Relaxed structures: TaSiC2

The Si and Ta atoms of TaSiC2 were arranged in different patterns on the sites that they share. All patterns used one cell of 16 atoms with 8 of these sites, and the atoms and the lattice relaxed.

TaSiC2 (P3m1), P3m1 order with 25% unlike pairs, relaxed in PBEsol (VASP):
{"group": "P3m1", "cell": {"a": 3.213, "c": 10.886}, "sites": [["C", "1a", 0, 0, 0.2709], ["C", "1b", "1/3", "2/3", 0.4992], ["C", "1b", "1/3", "2/3", 0.9968], ["C", "1c", "2/3", "1/3", 0.7252], ["Si", "1b", "1/3", "2/3", 0.3219], ["Si", "1c", "2/3", "1/3", 0.5527], ["Ta", "1a", 0, 0, 0.0734], ["Ta", "1b", "1/3", "2/3", 0.8079]]}

TaSiC2 (P63mc), P3m1 order with 50% unlike pairs, relaxed in PBEsol (VASP):
{"group": "P6_3mc", "cell": {"a": 3.19, "c": 11.053}, "sites": [["C", "2a", 0, 0, 0.4862], ["C", "2b", "1/3", "2/3", 0.7609], ["Si", "2a", 0, 0, 0.311], ["Ta", "2b", "1/3", "2/3", 0.5659]]}

TaSiC2 (P3m1), P3m1 order with 38% unlike pairs, relaxed in PBEsol (VASP):
{"group": "P3m1", "cell": {"a": 3.204, "c": 21.911}, "sites": [["C", "1a", 0, 0, 0.1371], ["C", "1a", 0, 0, 0.614], ["C", "1b", "1/3", "2/3", 0.3877], ["C", "1b", "1/3", "2/3", 0.8646], ["C", "1c", "2/3", "1/3", 0.0015], ["C", "1c", "2/3", "1/3", 0.2495], ["C", "1c", "2/3", "1/3", 0.5], ["C", "1c", "2/3", "1/3", 0.7515], ["Si", "1a", 0, 0, 0.2249], ["Si", "1b", "1/3", "2/3", 0.474], ["Si", "1c", "2/3", "1/3", 0.5885], ["Si", "1c", "2/3", "1/3", 0.8396], ["Ta", "1a", 0, 0, 0.7121], ["Ta", "1b", "1/3", "2/3", 0.963], ["Ta", "1c", "2/3", "1/3", 0.096], ["Ta", "1c", "2/3", "1/3", 0.3479]]}

TaSiC2 (P3m1), P3m1 order with 12% unlike pairs, relaxed in PBEsol (VASP):
{"group": "P3m1", "cell": {"a": 3.208, "c": 21.785}, "sites": [["C", "1a", 0, 0, 0.1258], ["C", "1a", 0, 0, 0.6257], ["C", "1b", "1/3", "2/3", 0.3549], ["C", "1b", "1/3", "2/3", 0.8977], ["C", "1c", "2/3", "1/3", 0.0113], ["C", "1c", "2/3", "1/3", 0.2408], ["C", "1c", "2/3", "1/3", 0.4906], ["C", "1c", "2/3", "1/3", 0.763], ["Si", "1a", 0, 0, 0.2135], ["Si", "1b", "1/3", "2/3", 0.9837], ["Si", "1c", "2/3", "1/3", 0.0989], ["Si", "1c", "2/3", "1/3", 0.3286], ["Ta", "1a", 0, 0, 0.7207], ["Ta", "1b", "1/3", "2/3", 0.4535], ["Ta", "1c", "2/3", "1/3", 0.5872], ["Ta", "1c", "2/3", "1/3", 0.8562]]}
